Computed properties of Be2Cd4ZnHgSe8 (Cm)

Be2Cd4ZnHgSe8 was built from MgCd2ZnSe4 (Pm; itself made from CdSe by substitution) by replacing Mg by Be, then replacing 50% of the Zn by Hg in an ordered pattern.

Structure relaxed by PBE in the program VASP. Also run on that structure: the hybrid HSE06@PBE (GPAW). Relaxed separately: the machine-learned potential PET-OMAD-S.

Computing times, on virtual CPUs of a shared server
Method | k-points | One run
PBE (VASP) | 4×4×4 | not given
TASK (GPAW) | 4×4×4 | 5.8 min on 8 CPUs
HSE06@PBE (GPAW) | 2×2×2 | 3.1 min on 4 CPUs
PET-OMAD-S | n/a | under 1 s on 1 CPU
One run is the wall time to compute the 16-atom cell from scratch, at fixed geometry with those k-points, plus any analysis of its bands, orbitals and charges, which differs between methods.

Spin-orbit coupling is left out of the properties listed below, though the crystal holds Hg.

Property | PBE | HSE06@PBE | PET-OMAD-S
Band gap (eV) | 0.65 | 1.47 | n/a
Formation energy (eV/atom) | −0.548 | n/a | −0.532
Volume per atom (Å³) | 25.65 | n/a | 24.33
Bulk modulus (GPa) | n/a | n/a | 55

In PBE the gap is direct in this ordered cell; the valence edge is mainly Se p.

At 0 K, PET-OMAD-S finds no imaginary vibration at the zone centre.

The crystal is monoclinic (Cm). Its primitive cell in POSCAR format:
Be2Cd4ZnHgSe8
1.0
-4.1374 -0.0049 -6.877
-4.1374 0.0049 6.877
4.1374 7.2131 -0.0034
Be Hg Zn Se Cd
2 1 1 8 4
Direct
0.0799 0.0785 0.1624
0.5839 0.5825 0.1624
0.0781 0.0804 0.6585
0.5856 0.5847 0.6703
0.3881 0.4981 0.8648
0.8667 0.9767 0.8648
0.7623 0.4011 0.6634
0.2739 0.887 0.6609
0.8431 0.9528 0.2958
0.3606 0.4542 0.3148
0.7526 0.4257 0.1721
0.2464 0.9195 0.1721
0.1731 0.6703 0.8478
0.6775 0.1746 0.8478
0.6618 0.1604 0.3222
0.17 0.6501 0.3201